Crystal record: NaHf2ZrO6 (Cm)

This crystal was derived from LiTi3O6 (Cm) by replacing Ti by Zr, then replacing Li by Na, then replacing 66.7% of the Zr by Hf in an ordered pattern.

The geometry is from r2SCAN (VASP, 520 eV cutoff) under symmetry constraints. Values from the machine-learned potential SevenNet-0 follow a separate relaxation.

Computing times, on virtual CPUs of a shared Intel Xeon server
Method | k-points | One run
r2SCAN (VASP) | 10×6×10 | 4.1 min on 8 CPUs
SevenNet-0 | n/a | under 1 s on 1 CPU
One run is the wall time to compute the 10-atom cell from scratch, at fixed geometry with those k-points, plus any analysis of its bands, orbitals and charges, which differs between methods.

A machine-learned potential finds that this structure, once disturbed, distorts and gains at least 12 meV per atom. The density of states is a broadened average over interpolated bands, and can be 20% or more from the value at the Fermi level itself.

The crystal is monoclinic (Cm). Its primitive cell in JSON:
{"lattice_angstrom": [[0.0, 3.1749, 0.0], [-0.151, 0.0, 5.5743], [7.1298, -1.5875, 0.0915]], "species": ["Na", "O", "O", "O", "O", "O", "O", "Zr", "Hf", "Hf"], "fractional": [[0.0107, 0.9806, 0.0213], [0.0102, 0.6025, 0.0205], [0.21, 0.0854, 0.4201], [0.364, 0.7906, 0.728], [0.5503, 0.2449, 0.1006], [0.6998, 0.6383, 0.3995], [0.8733, 0.2595, 0.7466], [0.1404, 0.4173, 0.2809], [0.4338, 0.4556, 0.8676], [0.7817, 0.9367, 0.5634]]}

At 0 K, SevenNet-0 finds it unstable, with imaginary vibration in a supercell of 80 atoms (down to 121i cm⁻¹).

Formation energy (eV/atom): r2SCAN gives −3.368, SevenNet-0 gives −3.076
Volume per atom (Å³): r2SCAN gives 12.62, SevenNet-0 gives 12.93
Bulk modulus (GPa): SevenNet-0 gives 77
Density of states within 0.4 eV of E_F (states/eV per atom): r2SCAN gives 0.26

It has no band gap in r2SCAN, and the states at the Fermi level are mainly Zr d and Hf d.